Relaxed structures: NiSi3P4

In NiSi3P4, one Si atom in 12 (site 2 of 2) was replaced by As or In. All runs used one cell of 32 atoms, in which the atoms and the lattice relaxed.

As substituting for Si (site 2 of 2) in NiSi3P4 (I-42m), 1 in 12, relaxed in r2SCAN (VASP):
{"group": "I-4m2", "cell": {"a": 7.333, "c": 20.704}, "sites": [["As", "2a", 0, 0, 0], ["Ni", "4e", 0, 0, 0.2492], ["Ni", "4f", 0, 0.5, 0.0003], ["P", "8i", 0, 0.2404, 0.6914], ["P", "8i", 0, 0.2418, 0.1905], ["P", "8i", 0, 0.2574, 0.4403], ["P", "8i", 0, 0.2705, 0.9383], ["Si", "2b", 0, 0, 0.5], ["Si", "2c", 0, 0.5, 0.25], ["Si", "2d", 0, 0.5, 0.75], ["Si", "16j", 0.2482, 0.2491, 0.3742]]}

As substituting for Si (site 2 of 2) in NiSi3P4 (I-42m), 1 in 12, relaxed in PBEsol (VASP):
{"group": "I-4m2", "cell": {"a": 7.335, "c": 20.684}, "sites": [["As", "2a", 0, 0, 0], ["Ni", "4e", 0, 0, 0.2494], ["Ni", "4f", 0, 0.5, 0.0006], ["P", "8i", 0, 0.2399, 0.6916], ["P", "8i", 0, 0.241, 0.1907], ["P", "8i", 0, 0.258, 0.4405], ["P", "8i", 0, 0.2711, 0.9384], ["Si", "2b", 0, 0, 0.5], ["Si", "2c", 0, 0.5, 0.25], ["Si", "2d", 0, 0.5, 0.75], ["Si", "16j", 0.248, 0.2492, 0.3742]]}

In substituting for Si (site 2 of 2) in NiSi3P4 (I-42m), 1 in 12, relaxed in r2SCAN (VASP):
{"group": "I-4m2", "cell": {"a": 7.32, "c": 21.114}, "sites": [["In", "2a", 0, 0, 0], ["Ni", "4e", 0, 0, 0.2459], ["Ni", "4f", 0, 0.5, 0.0005], ["P", "8i", 0, 0.2351, 0.6939], ["P", "8i", 0, 0.2438, 0.1896], ["P", "8i", 0, 0.257, 0.4403], ["P", "8i", 0, 0.2775, 0.9332], ["Si", "2b", 0, 0, 0.5], ["Si", "2c", 0, 0.5, 0.25], ["Si", "2d", 0, 0.5, 0.75], ["Si", "16j", 0.2447, 0.2478, 0.6271]]}

In substituting for Si (site 2 of 2) in NiSi3P4 (I-42m), 1 in 12, relaxed in PBEsol (VASP):
{"group": "I-4m2", "cell": {"a": 7.314, "c": 21.091}, "sites": [["In", "2a", 0, 0, 0], ["Ni", "4e", 0, 0, 0.2455], ["Ni", "4f", 0, 0.5, 0.0009], ["P", "8i", 0, 0.2341, 0.6942], ["P", "8i", 0, 0.2434, 0.1895], ["P", "8i", 0, 0.2577, 0.4406], ["P", "8i", 0, 0.2787, 0.9336], ["Si", "2b", 0, 0, 0.5], ["Si", "2c", 0, 0.5, 0.25], ["Si", "2d", 0, 0.5, 0.75], ["Si", "16j", 0.2444, 0.2475, 0.6271]]}
